Monoclinic MgHg3TeSe3 from first principles

This crystal was built from CdHg3Se4 (I-42m) by replacing 25% of the Se by Te in an ordered pattern, then replacing Cd by Mg.

How was it computed?
Our DFT code relaxed the cell in r2SCAN, with our DFT code's soft PAW datasets, plane waves to 500 eV, Gaussian smearing of 0.02 eV. That geometry also served for G0W0@r2SCAN (VASP). A copy was also relaxed with PBEsol (our DFT code).

Computing times, on virtual CPUs of a shared AMD EPYC server
Method | k-points | One run
r2SCAN (our DFT code) | 6×6×6 | 2.9 min on 1 CPU
PBEsol (our DFT code) | 6×6×6 | 1.8 min on 1 CPU
rSCAN (VASP) | 6×6×6 | not given
TASK (GPAW) | 6×6×6 | not given
r2SCANh (VASP) | 3×3×3 | not given
HSE06 (VASP) | 3×3×3 | not given
G0W0@r2SCAN (VASP) | 3×3×3 | not given
evGW0@r2SCAN (VASP) | 2×2×2 | not given
One run is the wall time to compute the 8-atom cell from scratch, at fixed geometry with those k-points, plus any analysis of its bands, orbitals and charges, which differs between methods.

The G0W0@r2SCAN gap is rough, as its basis and k-mesh aren't fully converged. Spin-orbit coupling is left out of the properties listed below, though the crystal holds Hg and Te.

Where are the atoms?
data_MgHg3TeSe3
_symmetry_space_group_name_H-M 'Cm'
_symmetry_Int_Tables_number 8
_cell_length_a 8.813
_cell_length_b 8.807
_cell_length_c 7.606
_cell_angle_alpha 90
_cell_angle_beta 125.15
_cell_angle_gamma 90
loop_
_atom_site_label
_atom_site_fract_x
_atom_site_fract_y
_atom_site_fract_z
Te1 0.8603 0 0.2434
Se1 0.3803 0.2462 0.7559
Se2 0.3796 0 0.2451
Mg1 0.4713 0 0.9791
Hg1 0.0091 0 0.0044
Hg2 0.0095 0.2577 0.5081

What does the calculation predict?
Method | Band gap (eV) | Formation energy (eV/atom) | Volume per atom (Å³) | Bulk modulus (GPa)
r2SCAN | 0.29 | −0.505 | 30.17 | n/a
G0W0@r2SCAN | 0.63 | n/a | n/a | n/a
PBEsol | 0.00 | −0.408 | 29.54 | 46

The r2SCAN gap is so narrow that the bands may be crossed or inverted. The self-consistent evGW0@r2SCAN in the program VASP gives a band gap of 0.55 eV. TASK in the program GPAW disagrees on the band gap, giving 0.98 eV.

What is known of its stability?
At 0 K, r2SCAN finds no imaginary vibration at the zone centre.